Relaxed structures from a DFT study of K on Si's site in Si3N4 (P63/m)

They can include metastable forms and reference structures, such as a clean host or a free molecule. Learned potentials proposed many of the starting structures, and made any amorphous part.

A periodic cell (KN48Si35, charge +2, net moment 1 μB), relaxed in HSE06:
84
Lattice="3.8028 -6.5866 5.8122 -7.6055 0 5.8122 -3.8028 -6.5866 -5.8122" pbc="T T T"
N -2.841 -8.755 -2.167
Si -1.423 -7.782 -2.156
N -6.252 -6.44 -2.192
N -2.424 -4.591 -2.192
N -1.009 -11.146 -0.835
Si -3.708 -9.259 -0.755
N -5.283 -8.602 -0.756
N -1.544 -6.758 -0.752
Si -6.185 -5.485 -0.754
Si -1.564 -5.029 -0.783
N -9.058 -6.742 -0.704
N -4.793 -4.444 -0.722
N -1.379 -2.013 -0.738
K -0.745 -9.176 0.586
N -7.658 -8.796 0.733
N -3.103 -8.469 0.716
Si -6.069 -8.14 0.716
Si -9.012 -7.738 0.727
Si -2.362 -6.931 0.733
N -6.18 -6.408 0.718
N -2.522 -4.931 0.741
Si -4.063 -3.952 0.74
N -3.764 -2.26 0.696
Si -2.197 -1.525 0.714
Si -5.412 -11.653 2.131
N -3.822 -10.955 2.125
Si -2.498 -12.064 2.175
Si -3.69 -9.243 2.183
N -5.273 -8.584 2.198
N -9.035 -6.813 2.199
N -1.535 -6.743 2.204
Si -6.216 -5.484 2.181
Si 1.379 -5.469 2.19
N -4.825 -4.457 2.196
N -7.573 -4.412 2.208
N 0.012 -4.397 2.156
Si -7.249 -2.714 2.211
Si 0.203 -2.676 2.178
N -1.41 -2.047 2.164
N -1.142 -11.013 2.298
Si -9.135 -5.114 2.259
Si -1.56 -5.012 2.278
N 0.027 -8.781 3.508
N -6.197 -11.157 3.576
Si -7.855 -10.587 3.649
Si -0.209 -10.49 3.628
N -2.71 -8.825 3.558
Si -6.056 -8.133 3.647
Si 1.621 -8.095 3.624
Si -1.355 -7.743 3.599
N -6.26 -6.413 3.639
N 1.288 -6.42 3.615
N -3.852 -2.211 3.617
Si -2.267 -1.568 3.604
Si -5.182 -1.129 3.644
N -2.439 -4.57 3.666
Si -4.049 -3.919 3.654
N -6.518 -2.221 3.678
N -7.641 -8.813 3.766
Si -5.32 -11.61 4.96
N -3.731 -10.995 5.038
Si -3.465 -9.302 5.037
N -5.009 -8.497 5
N -1.41 -6.816 5.068
Si -6.24 -5.475 5.086
Si 1.413 -5.427 5.071
Si -1.594 -5.077 5.099
N -4.846 -4.461 5.087
N -7.603 -4.399 5.115
N -0.01 -4.386 5.111
Si -7.379 -2.674 5.098
N -5.97 -10.962 6.549
N -2.7 -8.829 6.525
Si -5.59 -8.068 6.525
Si -1.326 -7.758 6.526
N -6.24 -6.489 6.531
N 1.368 -6.411 6.538
N -2.455 -4.627 6.517
Si -4.041 -3.935 6.529
N -6.607 -2.162 6.549
N -6.276 -9.829 7.02
N -1.402 -6.798 7.979
N -4.828 -4.459 7.953
N -4.925 -8.395 8.055

A periodic cell (KN48Si35, charge +1), relaxed in HSE06:
84
Lattice="3.8028 -6.5866 5.8122 -7.6055 0 5.8122 -3.8028 -6.5866 -5.8122" pbc="T T T"
N -2.842 -8.747 -2.163
N -6.304 -6.443 -2.191
N -2.389 -4.555 -2.166
Si -1.419 -7.781 -2.148
N -1.027 -11.157 -0.861
Si -3.71 -9.258 -0.753
N -5.286 -8.599 -0.757
Si -6.185 -5.483 -0.77
Si -1.551 -5.022 -0.777
N -1.529 -6.757 -0.747
N -9.065 -6.742 -0.702
N -4.785 -4.466 -0.727
N -1.376 -2.011 -0.734
K -0.773 -9.267 0.65
N -7.66 -8.798 0.734
N -3.106 -8.468 0.718
Si -6.068 -8.138 0.717
Si -9.011 -7.733 0.732
Si -2.343 -6.944 0.735
N -6.195 -6.409 0.715
N -2.511 -4.944 0.747
Si -4.061 -3.969 0.724
N -3.764 -2.275 0.701
Si -2.207 -1.516 0.712
Si -5.388 -11.656 2.129
N -3.811 -10.965 2.12
Si -2.399 -12.023 2.167
Si -3.68 -9.259 2.192
N -5.272 -8.589 2.196
N -9.033 -6.812 2.206
N -1.519 -6.749 2.205
Si -6.224 -5.485 2.175
Si 1.378 -5.473 2.194
N -4.825 -4.464 2.19
N -7.576 -4.411 2.209
N 0.014 -4.393 2.162
Si -7.252 -2.714 2.213
Si 0.198 -2.668 2.183
N -1.413 -2.039 2.164
N -1.053 -11.11 2.274
Si -9.151 -5.106 2.275
Si -1.556 -5.019 2.282
N 0.021 -8.806 3.513
N -6.194 -11.16 3.572
Si -7.855 -10.592 3.645
Si -0.24 -10.548 3.557
N -2.745 -8.775 3.571
Si -6.056 -8.138 3.645
Si 1.602 -8.118 3.625
Si -1.348 -7.76 3.603
N -6.26 -6.415 3.638
N 1.275 -6.435 3.609
Si -4.048 -3.926 3.646
N -3.853 -2.22 3.618
Si -2.274 -1.552 3.602
Si -5.178 -1.129 3.644
N -2.44 -4.579 3.667
N -6.514 -2.226 3.682
N -7.642 -8.818 3.769
Si -5.317 -11.608 4.957
N -3.733 -10.987 5.042
Si -3.47 -9.293 5.037
N -5.024 -8.5 5.007
N -1.405 -6.822 5.07
Si -6.235 -5.48 5.088
Si 1.401 -5.444 5.073
Si -1.59 -5.085 5.1
N -4.837 -4.47 5.084
N -7.586 -4.397 5.133
N -0.014 -4.383 5.102
Si -7.379 -2.671 5.102
N -5.963 -10.959 6.549
N -2.702 -8.827 6.526
Si -5.604 -8.074 6.531
Si -1.317 -7.762 6.528
N -6.24 -6.49 6.533
N 1.321 -6.42 6.527
N -2.451 -4.631 6.517
Si -4.034 -3.939 6.526
N -6.606 -2.159 6.555
N -6.265 -9.828 7.021
N -4.827 -4.463 7.947
N -1.421 -6.806 7.98
N -4.926 -8.392 8.056

A periodic cell (KN48Si35, charge -3), relaxed in HSE06:
84
Lattice="3.8028 -6.5866 5.8122 -7.6055 0 5.8122 -3.8028 -6.5866 -5.8122" pbc="T T T"
K -3.824 -6.193 -5.115
N -2.81 -8.703 -2.189
N -6.311 -6.41 -2.157
N -2.374 -4.546 -2.193
N -1.175 -11.023 -0.87
Si -6.172 -5.408 -0.752
Si -3.576 -9.249 -0.721
N -5.178 -8.531 -0.733
N -9.005 -6.754 -0.718
N -1.466 -6.749 -0.732
Si -1.589 -5.039 -0.744
N -4.739 -4.457 -0.705
N -1.366 -1.903 -0.715
N -7.581 -8.761 0.707
N -2.83 -8.697 0.723
N 0.013 -8.628 0.74
Si -5.992 -8.075 0.73
Si -1.339 -7.758 0.724
Si -8.924 -7.702 0.736
N -6.19 -6.353 0.73
N -2.383 -4.554 0.733
Si -3.989 -3.921 0.72
N -3.837 -2.199 0.738
Si -2.281 -1.499 0.719
Si -9.12 -4.969 2.148
Si -2.486 -11.966 2.209
Si -5.446 -11.622 2.199
N -3.878 -10.943 2.16
Si -3.583 -9.244 2.171
N -5.18 -8.527 2.185
N -9.002 -6.754 2.188
N -1.474 -6.755 2.182
Si -6.186 -5.418 2.194
Si 1.417 -5.408 2.184
Si -1.577 -5.052 2.184
N -4.773 -4.424 2.179
N 0.012 -4.364 2.185
Si 0.219 -2.659 2.182
Si -7.387 -2.635 2.191
N -1.371 -1.914 2.16
N -1.137 -11.072 2.332
N -7.503 -4.346 2.265
Si -0.224 -10.525 3.555
N -7.615 -8.754 3.618
N -2.793 -8.71 3.623
Si 1.556 -8.102 3.608
Si -8.984 -7.708 3.647
Si -1.371 -7.727 3.608
N -6.175 -6.363 3.646
N 1.289 -6.401 3.599
N -2.431 -4.578 3.63
Si -4.01 -3.887 3.626
N -3.812 -2.182 3.61
Si -2.225 -1.503 3.636
Si -5.174 -1.11 3.646
N -6.228 -11.168 3.659
Si -7.856 -10.489 3.72
N -0.017 -8.79 3.671
Si -6.023 -8.102 3.653
N -6.579 -2.128 3.654
N -3.704 -10.934 5.01
Si 1.311 -5.38 5.042
Si -5.32 -11.55 5.124
Si -3.582 -9.224 5.073
N -5.148 -8.515 5.08
N -1.444 -6.779 5.079
Si -6.205 -5.415 5.105
Si -1.631 -5.055 5.089
N -7.591 -4.366 5.108
N -4.825 -4.357 5.067
N -0.081 -4.357 5.082
Si -7.392 -2.658 5.091
N -5.954 -11.063 6.543
N -2.782 -8.735 6.542
Si -6.066 -8.121 6.542
Si -1.392 -7.713 6.537
N 1.248 -6.372 6.533
N -6.084 -6.323 6.542
N -2.468 -4.621 6.536
Si -4.027 -3.89 6.543
N -6.563 -2.139 6.542
N -5.142 -8.503 8.008
N -1.445 -6.77 7.995
N -4.808 -4.362 7.983

A periodic cell (KN48Si35, charge -2, net moment 1 μB), relaxed in HSE06:
84
Lattice="3.8028 -6.5866 5.8122 -7.6055 0 5.8122 -3.8028 -6.5866 -5.8122" pbc="T T T"
K -3.831 -6.203 -5.103
N -2.81 -8.707 -2.193
N -6.29 -6.407 -2.162
N -2.383 -4.545 -2.198
N -1.17 -10.995 -0.857
Si -3.586 -9.259 -0.735
N -5.175 -8.533 -0.734
N -9.014 -6.741 -0.71
N -1.47 -6.749 -0.739
Si -6.174 -5.416 -0.75
Si -1.599 -5.027 -0.747
N -4.751 -4.448 -0.706
N -1.362 -1.914 -0.709
N -7.582 -8.768 0.713
N -2.823 -8.72 0.719
N 0.033 -8.51 0.733
Si -5.993 -8.083 0.726
Si -8.924 -7.707 0.732
Si -1.442 -7.701 0.72
N -6.19 -6.361 0.73
N -2.392 -4.559 0.731
Si -3.997 -3.917 0.722
N -3.833 -2.196 0.735
Si -2.277 -1.498 0.723
Si -9.127 -4.954 2.143
Si -2.476 -11.964 2.209
Si -5.443 -11.624 2.201
N -3.873 -10.949 2.164
Si -3.585 -9.258 2.18
N -5.175 -8.531 2.181
N -1.467 -6.754 2.181
N -9.01 -6.743 2.176
Si -6.188 -5.424 2.19
Si 1.403 -5.42 2.191
Si -1.586 -5.038 2.184
N -4.78 -4.422 2.18
N 0.009 -4.373 2.181
Si 0.216 -2.663 2.179
Si -7.357 -2.646 2.199
N -1.373 -1.926 2.16
N -1.142 -11.027 2.315
N -7.507 -4.351 2.26
Si -0.232 -10.519 3.563
N -7.618 -8.755 3.628
N -0.008 -8.783 3.646
N -2.785 -8.711 3.62
Si -6.022 -8.107 3.639
Si 1.569 -8.101 3.626
Si -8.989 -7.709 3.627
Si -1.368 -7.727 3.62
N -6.184 -6.373 3.642
N 1.305 -6.4 3.608
N -2.435 -4.584 3.632
Si -4.016 -3.892 3.63
N -3.811 -2.183 3.624
Si -2.222 -1.504 3.634
N -6.23 -11.162 3.659
Si -7.861 -10.496 3.706
N -6.568 -2.136 3.662
Si -5.171 -1.106 3.653
N -3.706 -10.937 5.017
Si -5.326 -11.537 5.124
Si -3.555 -9.234 5.072
N -5.13 -8.524 5.065
N -1.439 -6.777 5.082
Si -6.217 -5.425 5.093
Si 1.323 -5.378 5.052
Si -1.628 -5.054 5.093
N -7.596 -4.375 5.11
N -4.828 -4.383 5.075
N -0.074 -4.363 5.079
Si -7.386 -2.664 5.095
N -5.975 -11.003 6.542
N -2.774 -8.736 6.544
Si -5.945 -8.136 6.542
Si -1.385 -7.709 6.543
N -6.146 -6.373 6.539
N 1.26 -6.369 6.536
N -2.466 -4.622 6.539
Si -4.027 -3.898 6.542
N -6.56 -2.148 6.544
N -5.121 -8.511 8.022
N -1.443 -6.769 8.001
N -4.815 -4.389 7.974

A periodic cell (KN48Si35, charge -1, net moment 2 μB), relaxed in HSE06:
84
Lattice="3.8028 -6.5866 5.8122 -7.6055 0 5.8122 -3.8028 -6.5866 -5.8122" pbc="T T T"
K -3.827 -6.259 -5.168
N -2.809 -8.715 -2.201
N -6.23 -6.38 -2.193
N -2.371 -4.553 -2.197
N -1.167 -10.995 -0.815
N -1.48 -6.751 -0.75
Si -3.586 -9.262 -0.744
N -5.169 -8.524 -0.744
N -8.994 -6.744 -0.721
Si -6.182 -5.405 -0.745
Si -1.586 -5.034 -0.741
N -4.753 -4.442 -0.713
N -1.361 -1.92 -0.722
N -7.576 -8.766 0.719
N -2.817 -8.733 0.715
Si -5.994 -8.077 0.714
Si -8.919 -7.71 0.724
Si -1.431 -7.71 0.695
N -6.187 -6.354 0.72
N -2.392 -4.564 0.728
Si -3.993 -3.919 0.729
N -3.837 -2.201 0.722
Si -2.276 -1.522 0.709
N 0.011 -8.588 0.817
Si -9.123 -4.965 2.13
N -1.365 -1.929 2.144
Si -2.575 -12.018 2.161
Si -5.462 -11.621 2.194
N -3.88 -10.932 2.15
Si -3.611 -9.228 2.168
N -5.19 -8.52 2.178
N -1.442 -6.767 2.16
N -9.009 -6.749 2.17
Si -6.191 -5.417 2.187
Si 1.414 -5.413 2.183
Si -1.577 -5.043 2.177
N -4.783 -4.414 2.177
N 0.014 -4.378 2.173
N -7.513 -4.347 2.247
Si 0.226 -2.672 2.166
Si -7.365 -2.641 2.187
N -1.107 -11.171 2.383
Si -0.168 -10.491 3.633
N -0.006 -8.779 3.626
N -2.78 -8.729 3.605
Si -6.031 -8.096 3.641
Si 1.585 -8.092 3.613
Si -8.997 -7.709 3.621
Si -1.375 -7.722 3.609
N -6.185 -6.367 3.636
N 1.308 -6.397 3.602
N -2.435 -4.589 3.62
Si -4.012 -3.883 3.627
N -3.799 -2.169 3.614
N -6.57 -2.133 3.648
Si -2.203 -1.512 3.617
Si -5.172 -1.109 3.644
N -6.234 -11.162 3.657
Si -7.867 -10.498 3.726
N -7.622 -8.756 3.675
N -3.713 -10.934 5.005
Si 1.315 -5.376 5.036
Si -5.331 -11.544 5.12
Si -3.566 -9.229 5.066
N -5.148 -8.527 5.065
N -1.438 -6.781 5.07
Si -6.207 -5.42 5.09
Si -1.636 -5.057 5.083
N -7.591 -4.377 5.103
N -4.826 -4.368 5.071
N -0.08 -4.365 5.075
Si -7.378 -2.67 5.083
N -5.995 -11.029 6.537
N -2.78 -8.733 6.533
Si -5.971 -8.116 6.531
Si -1.388 -7.71 6.533
N -6.127 -6.356 6.539
N 1.245 -6.384 6.514
N -2.47 -4.624 6.532
Si -4.029 -3.893 6.544
N -6.553 -2.154 6.532
N -5.131 -8.508 8.004
N -1.417 -6.762 7.992
N -4.811 -4.373 7.989

A periodic cell (KN48Si35, charge +3, net moment 2 μB), relaxed in HSE06:
84
Lattice="3.8028 -6.5866 5.8122 -7.6055 0 5.8122 -3.8028 -6.5866 -5.8122" pbc="T T T"
K -3.785 -6.213 -5.101
N -6.074 -6.274 -2.273
N -2.828 -8.714 -2.209
N -2.381 -4.694 -2.159
Si -3.932 -4.033 -2.071
N -1.115 -11.012 -0.804
Si -3.653 -9.256 -0.789
N -5.207 -8.505 -0.786
Si -6.176 -5.424 -0.753
N -1.417 -1.934 -0.787
N -1.367 -6.851 -0.662
N -9.003 -6.76 -0.726
Si -1.553 -5.103 -0.677
N -4.78 -4.407 -0.676
N -3.832 -2.182 0.61
N -7.588 -8.777 0.709
N -2.929 -8.727 0.699
Si -6.018 -8.085 0.684
Si -8.929 -7.747 0.715
N -6.182 -6.36 0.696
N -2.413 -4.606 0.731
Si -2.272 -1.484 0.679
Si -1.639 -7.693 0.789
Si -3.985 -3.897 0.758
N -0.621 -9.362 1.933
Si -2.518 -11.913 2.105
N -0.001 -4.356 2.15
Si 0.207 -2.646 2.145
N -1.376 -1.913 2.1
Si -5.453 -11.635 2.169
N -3.869 -10.918 2.159
Si -3.691 -9.221 2.169
N -5.237 -8.518 2.167
N -9.004 -6.803 2.189
N -1.421 -6.76 2.175
Si -6.156 -5.436 2.162
Si 1.392 -5.356 2.192
Si -9.066 -5.08 2.211
Si -1.585 -5.008 2.192
N -7.521 -4.376 2.217
N -4.807 -4.361 2.183
Si -7.301 -2.689 2.191
N -1.041 -10.643 2.254
N -0.063 -8.864 3.274
Si 1.632 -8.03 3.549
N -6.218 -11.174 3.64
N -2.809 -8.727 3.589
Si -6.059 -8.083 3.618
Si -8.992 -7.777 3.649
Si -1.473 -7.68 3.62
N -6.189 -6.36 3.622
N 1.283 -6.384 3.58
N -2.446 -4.594 3.62
Si -4.003 -3.844 3.631
N -6.566 -2.152 3.642
N -3.783 -2.125 3.574
Si -2.193 -1.448 3.566
Si -5.177 -1.116 3.624
Si -7.85 -10.517 3.712
N -7.612 -8.782 3.718
Si -5.307 -11.611 5.035
N -3.726 -10.957 5.025
Si -3.539 -9.269 5.041
N -5.111 -8.51 5.033
Si -6.205 -5.371 5.034
Si 1.336 -5.349 5.023
N -1.413 -6.786 5.061
Si -1.63 -5.045 5.074
N -7.607 -4.379 5.086
N -4.826 -4.351 5.064
N -0.072 -4.363 5.056
Si -7.401 -2.664 5.067
N -2.812 -8.707 6.516
Si -5.412 -7.806 6.497
Si -1.388 -7.702 6.527
N -6.145 -6.326 6.517
N 1.318 -6.33 6.513
N -2.464 -4.632 6.521
Si -4.022 -3.897 6.538
N -6.589 -2.133 6.506
N -5.896 -11.021 6.555
N -5.082 -8.498 7.975
N -1.412 -6.768 7.978
N -4.807 -4.383 7.983

A periodic cell (KN48Si35, net moment 3 μB), relaxed in HSE06:
84
Lattice="3.8028 -6.5866 5.8122 -7.6055 0 5.8122 -3.8028 -6.5866 -5.8122" pbc="T T T"
K -3.802 -6.239 -5.158
N -2.813 -8.72 -2.193
N -6.233 -6.368 -2.19
N -2.387 -4.576 -2.176
N -1.125 -11.023 -0.809
Si -3.595 -9.255 -0.734
N -5.176 -8.518 -0.742
N -9.008 -6.761 -0.73
N -1.448 -6.767 -0.731
Si -6.17 -5.404 -0.742
Si -1.582 -5.047 -0.715
N -4.759 -4.422 -0.71
N -1.368 -1.913 -0.727
N -7.577 -8.765 0.725
N -2.825 -8.724 0.722
Si -5.996 -8.075 0.717
Si -8.923 -7.73 0.724
Si -1.419 -7.724 0.72
N -6.196 -6.35 0.718
N -2.4 -4.569 0.733
Si -3.996 -3.911 0.735
N -3.836 -2.196 0.709
Si -2.276 -1.515 0.709
N 0.002 -8.687 0.821
N -1.366 -1.916 2.145
Si -2.564 -12.011 2.16
Si -5.456 -11.626 2.168
N -3.876 -10.932 2.162
Si -3.617 -9.224 2.17
N -5.196 -8.518 2.182
N -9.021 -6.768 2.179
N -1.436 -6.767 2.17
Si -6.18 -5.418 2.182
Si 1.406 -5.401 2.176
Si -9.097 -5.026 2.226
Si -1.579 -5.043 2.181
N -4.792 -4.402 2.18
N 0.007 -4.367 2.168
N -7.532 -4.349 2.216
Si 0.218 -2.665 2.169
Si -7.382 -2.627 2.18
N -1.088 -11.166 2.361
N -6.234 -11.175 3.637
Si -0.183 -10.488 3.632
N -0.007 -8.777 3.585
N -2.789 -8.731 3.613
Si -6.033 -8.088 3.64
Si 1.583 -8.074 3.611
Si -9.004 -7.728 3.643
Si -1.385 -7.719 3.611
N -6.193 -6.358 3.633
N 1.311 -6.383 3.597
N -2.433 -4.588 3.62
Si -4.008 -3.881 3.629
N -3.799 -2.166 3.611
N -6.583 -2.137 3.638
Si -2.205 -1.503 3.619
Si -5.179 -1.127 3.623
Si -7.867 -10.499 3.715
N -7.621 -8.755 3.7
Si -5.3 -11.601 5.024
N -3.728 -10.933 5.034
Si 1.328 -5.373 5.037
Si -3.584 -9.212 5.071
N -5.173 -8.526 5.077
N -1.436 -6.78 5.067
Si -6.205 -5.403 5.084
Si -1.625 -5.054 5.077
N -7.598 -4.372 5.089
N -4.828 -4.354 5.07
N -0.067 -4.362 5.076
Si -7.389 -2.665 5.08
N -5.876 -11.02 6.536
N -2.789 -8.731 6.532
Si -5.994 -8.071 6.537
Si -1.391 -7.711 6.524
N 1.263 -6.378 6.516
N -6.124 -6.331 6.529
N -2.467 -4.619 6.521
Si -4.028 -3.895 6.543
N -6.562 -2.146 6.529
N -5.154 -8.511 7.996
N -1.421 -6.766 7.984
N -4.816 -4.364 7.989

A periodic cell (KN48Si35, charge +1, net moment 2 μB), relaxed in HSE06:
84
Lattice="3.8028 -6.5866 5.8122 -7.6055 0 5.8122 -3.8028 -6.5866 -5.8122" pbc="T T T"
N -2.843 -8.744 -2.164
N -6.311 -6.443 -2.184
N -2.381 -4.526 -2.195
Si -1.418 -7.78 -2.148
N -1.084 -11.092 -0.852
N -5.283 -8.596 -0.752
N -1.546 -6.744 -0.758
Si -6.206 -5.481 -0.763
Si -1.558 -5.011 -0.79
Si -3.705 -9.261 -0.75
N -9.045 -6.798 -0.71
N -4.799 -4.465 -0.719
N -1.378 -2.007 -0.722
K -0.738 -9.237 0.718
N -7.652 -8.811 0.745
N -3.1 -8.472 0.717
Si -6.066 -8.138 0.722
Si -9.006 -7.757 0.737
Si -2.348 -6.943 0.73
N -6.207 -6.409 0.72
N -2.513 -4.939 0.742
Si -4.064 -3.971 0.731
N -3.772 -2.276 0.698
Si -2.214 -1.513 0.72
Si -5.396 -11.665 2.148
N -3.82 -10.97 2.13
Si -2.402 -12.024 2.174
Si -3.678 -9.264 2.192
N -5.266 -8.583 2.202
N -9.033 -6.814 2.197
N -1.523 -6.752 2.201
Si -6.23 -5.475 2.175
Si 1.377 -5.466 2.211
N -4.824 -4.47 2.194
N -7.581 -4.402 2.206
N 0.008 -4.392 2.167
Si -7.273 -2.706 2.225
Si 0.194 -2.669 2.188
N -1.416 -2.037 2.169
N -1.053 -11.116 2.286
Si -9.14 -5.11 2.254
Si -1.559 -5.023 2.282
N 0.031 -8.812 3.494
N -6.207 -11.185 3.602
Si -0.251 -10.553 3.572
N -2.726 -8.801 3.566
Si -6.049 -8.111 3.646
Si 1.604 -8.096 3.641
Si -1.344 -7.764 3.599
N -6.278 -6.396 3.638
N 1.253 -6.42 3.629
N -3.843 -2.236 3.613
Si -2.273 -1.553 3.609
Si -5.172 -1.161 3.636
Si -7.862 -10.579 3.667
N -2.444 -4.593 3.67
Si -4.048 -3.937 3.651
N -6.509 -2.249 3.689
N -7.63 -8.806 3.777
Si -5.331 -11.686 4.974
N -3.766 -10.992 5.047
Si -3.471 -9.3 5.03
N -4.96 -8.388 4.984
N -1.411 -6.832 5.07
Si -6.238 -5.475 5.096
Si 1.382 -5.427 5.085
Si -1.601 -5.093 5.108
N -4.837 -4.472 5.092
N -7.592 -4.397 5.14
N -0.036 -4.382 5.112
Si -7.382 -2.672 5.109
N -6.046 -11.082 6.524
N -2.723 -8.825 6.533
Si -1.329 -7.767 6.53
N -6.224 -6.485 6.547
N 1.316 -6.416 6.534
N -2.457 -4.649 6.531
Si -4.034 -3.95 6.538
N -6.089 -9.803 6.597
Si -5.498 -8.029 6.55
N -6.607 -2.169 6.561
N -1.425 -6.818 7.985
N -4.827 -4.458 7.962
N -4.916 -8.337 8.109

A periodic cell (KN48Si35, charge +2, net moment 1 μB), relaxed in DD-RSH-CAM:
84
Lattice="3.8028 -6.5866 5.8122 -7.6055 0 5.8122 -3.8028 -6.5866 -5.8122" pbc="T T T"
N -2.848 -8.751 -2.17
Si -1.429 -7.786 -2.154
N -6.254 -6.436 -2.19
N -2.416 -4.592 -2.19
N -1.043 -11.117 -0.856
Si -3.714 -9.26 -0.759
N -5.286 -8.594 -0.756
Si -6.182 -5.479 -0.754
Si -1.557 -5.037 -0.784
N -1.545 -6.762 -0.748
N -9.053 -6.749 -0.704
N -4.786 -4.444 -0.717
N -1.383 -2.006 -0.738
K -0.738 -9.194 0.598
N -7.656 -8.795 0.731
N -3.102 -8.48 0.715
Si -6.072 -8.131 0.716
Si -9.013 -7.744 0.728
Si -2.358 -6.944 0.734
N -6.178 -6.4 0.72
N -2.511 -4.943 0.741
Si -4.053 -3.957 0.742
N -3.766 -2.262 0.696
Si -2.204 -1.519 0.712
Si -5.413 -11.658 2.134
N -3.825 -10.954 2.128
Si -2.503 -12.062 2.177
Si -3.698 -9.239 2.184
N -5.277 -8.578 2.198
N -9.034 -6.819 2.201
N -1.538 -6.75 2.205
Si -6.21 -5.475 2.182
Si 1.387 -5.46 2.191
N -4.817 -4.453 2.194
N -7.57 -4.411 2.213
N 0.012 -4.397 2.158
Si -7.26 -2.712 2.215
Si 0.196 -2.674 2.177
N -1.414 -2.039 2.162
N -1.137 -11.025 2.315
Si -9.127 -5.12 2.262
Si -1.554 -5.023 2.281
N 0.024 -8.786 3.507
N -6.198 -11.165 3.581
Si -7.854 -10.58 3.649
Si -0.2 -10.493 3.638
N -2.722 -8.823 3.56
Si -6.059 -8.125 3.645
Si 1.615 -8.089 3.623
Si -1.363 -7.751 3.6
N -6.248 -6.405 3.639
N 1.285 -6.417 3.609
N -3.85 -2.213 3.615
Si -2.271 -1.562 3.603
Si -5.182 -1.136 3.645
N -2.435 -4.577 3.664
Si -4.041 -3.919 3.651
N -6.523 -2.218 3.677
N -7.641 -8.808 3.767
Si -5.312 -11.619 4.959
N -3.729 -10.994 5.033
Si -3.473 -9.301 5.036
N -5.015 -8.496 5
N -1.411 -6.824 5.068
Si -6.23 -5.464 5.082
Si 1.405 -5.422 5.065
Si -1.596 -5.083 5.1
N -4.838 -4.451 5.084
N -7.6 -4.399 5.115
N -0.02 -4.387 5.109
Si -7.386 -2.672 5.097
N -2.713 -8.825 6.526
Si -5.58 -8.056 6.524
Si -1.331 -7.764 6.526
N -6.219 -6.476 6.528
N 1.364 -6.405 6.537
N -2.454 -4.634 6.518
Si -4.035 -3.933 6.529
N -6.612 -2.163 6.548
N -5.953 -10.974 6.552
N -6.271 -9.858 7.004
N -1.402 -6.803 7.979
N -4.823 -4.449 7.951
N -4.936 -8.398 8.053

A periodic cell (KN48Si35, charge +1), relaxed in DD-RSH-CAM:
84
Lattice="3.8028 -6.5866 5.8122 -7.6055 0 5.8122 -3.8028 -6.5866 -5.8122" pbc="T T T"
N -2.85 -8.75 -2.166
N -6.3 -6.44 -2.185
N -2.382 -4.563 -2.169
Si -1.426 -7.789 -2.149
N -1.059 -11.133 -0.887
Si -3.717 -9.26 -0.754
N -5.288 -8.594 -0.757
Si -6.179 -5.477 -0.768
Si -1.55 -5.033 -0.778
N -9.059 -6.75 -0.699
N -1.532 -6.764 -0.748
N -4.777 -4.465 -0.72
N -1.379 -2.004 -0.733
K -0.768 -9.277 0.654
N -7.656 -8.797 0.732
N -3.101 -8.475 0.716
Si -6.07 -8.129 0.717
Si -9.013 -7.741 0.734
Si -2.335 -6.952 0.736
N -6.188 -6.401 0.719
N -2.502 -4.944 0.747
Si -4.052 -3.965 0.725
N -3.767 -2.27 0.703
Si -2.211 -1.508 0.714
Si -5.393 -11.662 2.133
N -3.821 -10.968 2.123
Si -2.405 -12.021 2.175
Si -3.687 -9.26 2.19
N -5.275 -8.585 2.196
N -9.03 -6.817 2.207
N -1.521 -6.757 2.208
Si -6.213 -5.475 2.177
Si 1.388 -5.465 2.193
N -4.814 -4.46 2.189
N -7.57 -4.411 2.216
N 0.015 -4.396 2.163
Si -7.265 -2.71 2.216
Si 0.19 -2.67 2.181
N -1.416 -2.032 2.166
N -1.075 -11.1 2.305
Si -9.14 -5.113 2.275
Si -1.55 -5.032 2.28
N 0.02 -8.806 3.515
N -6.195 -11.17 3.58
Si -7.852 -10.587 3.641
Si -0.232 -10.549 3.566
N -2.758 -8.776 3.573
Si -6.057 -8.129 3.643
Si 1.598 -8.111 3.627
Si -1.357 -7.771 3.603
N -6.246 -6.407 3.638
N 1.278 -6.43 3.602
Si -4.037 -3.924 3.643
N -3.852 -2.22 3.618
Si -2.278 -1.546 3.604
Si -5.18 -1.136 3.645
N -2.434 -4.587 3.662
N -6.523 -2.221 3.681
N -7.64 -8.814 3.765
Si -5.305 -11.617 4.958
N -3.727 -10.986 5.037
Si -3.478 -9.292 5.038
N -5.03 -8.5 5.007
N -1.406 -6.827 5.068
Si -6.225 -5.467 5.083
Si 1.394 -5.44 5.068
Si -1.595 -5.09 5.101
N -4.831 -4.458 5.08
N -7.588 -4.401 5.13
N -0.024 -4.387 5.1
Si -7.387 -2.672 5.101
N -2.716 -8.821 6.529
Si -5.596 -8.067 6.529
Si -1.326 -7.766 6.527
N -6.216 -6.478 6.528
N 1.328 -6.411 6.528
N -2.452 -4.64 6.519
Si -4.029 -3.937 6.523
N -5.947 -10.969 6.552
N -6.611 -2.163 6.553
N -6.265 -9.86 7.002
N -4.82 -4.454 7.942
N -1.422 -6.813 7.98
N -4.938 -8.396 8.056
